Magnetic moments of LiEuErSe3 (C2/m)

The starting structure is that of BaErAgS3 (C2/m), with Ba replaced by Eu, Ag replaced by Li, and S replaced by Se.

Method
VASP relaxed the atoms and the lattice in PBE+U, with PBE PAW potentials (Li_sv, Se, Eu, Er_3), a 520 eV cutoff, Gaussian smearing of 0.05 eV, U = 6 eV on Eu f and 6×3×6 k-points along the computed cell's own vectors. The spins are collinear and spin–orbit coupling is left out, so no moment has an orbital part. An atom's moment is the part within a sphere round it, so the atoms' moments needn't add up to the cell's. In a test, a search of spin orders like the one below ended with antiparallel spins for three in four known antiferromagnets, and with parallel ones for seven in eight ferromagnets.

Computing times, on virtual CPUs of a shared server
Method | k-points | Work | Runs | Total CPU time
PBE+U (VASP) | 6×3×6 | 1 cell of 12 atoms, relaxed | 6 | 22 h
A total includes any relaxation, mostly from another method's geometry, and further runs for band edges, spin states, other properties or references, whose cells and meshes can differ.

The 4f electrons of Er are frozen in the core, as in Er³⁺, so no computed moment includes theirs. By Hund's rules the free ion has 9 μB, from spin and orbit together, and a crystal's field can lower that. The PBE+U formation energy is against the pure elements, each relaxed by the same method. It includes the fitted corrections of Wang et al. (2021) that the Materials Project uses: −0.472 eV for each Se. In a test on known compounds, such values lay typically 0.05 eV per atom from measured enthalpies, and over 0.18 in one case of ten. It doesn't show whether the crystal is stable against other compounds.

Structure
The crystal is monoclinic, C2/m (No. 12), with a = 17.619 Å, b = 4.105 Å, c = 8.638 Å, β = 104.2°. These and the sites are of the conventional cell, and the computed one has 12 atoms.

Element | Site | Position | Spin moment in PBE+U, without the 4f electrons of Er (μB)
Li | 4i | 0.5054, 0, 0.2003 | 0.00
Se | 4i | 0.3325, 0, 0.1422 | −0.01
Se | 4i | 0.6754, 0, 0.3155 | −0.02
Se | 2d | 0, 1/2, 1/2 | −0.04
Se | 2a | 0, 0, 0 | 0.00
Eu | 4i | 0.1338, 0, 0.5658 | 6.73
Er | 4i | 0.1659, 0, 0.0871 | −0.01

Results
Property | Method and value
Net spin moment of the 12-atom cell, without the 4f electrons of Er | PBE+U gives 14.00 μB
Formation energy | PBE+U gives −2.033 eV/atom
Volume | PBE+U gives 25.24 Å³ per atom

In PBE+U the state given has parallel spins, and a gap at the computed k-points. Its spins started with sizes of 7 μB on Eu. The crystal was first relaxed from a start with parallel spins, and two other patterns of signs were then tried at that geometry. The first state is the one given. The nearest other had antiparallel spins that cancel, and lay within 1 meV per atom of Eu of it, above or below. So small a difference leaves the true order open. The relaxation kept the symmetry of the atoms and their starting spins. Any distortions of under 0.02 Å were then averaged out.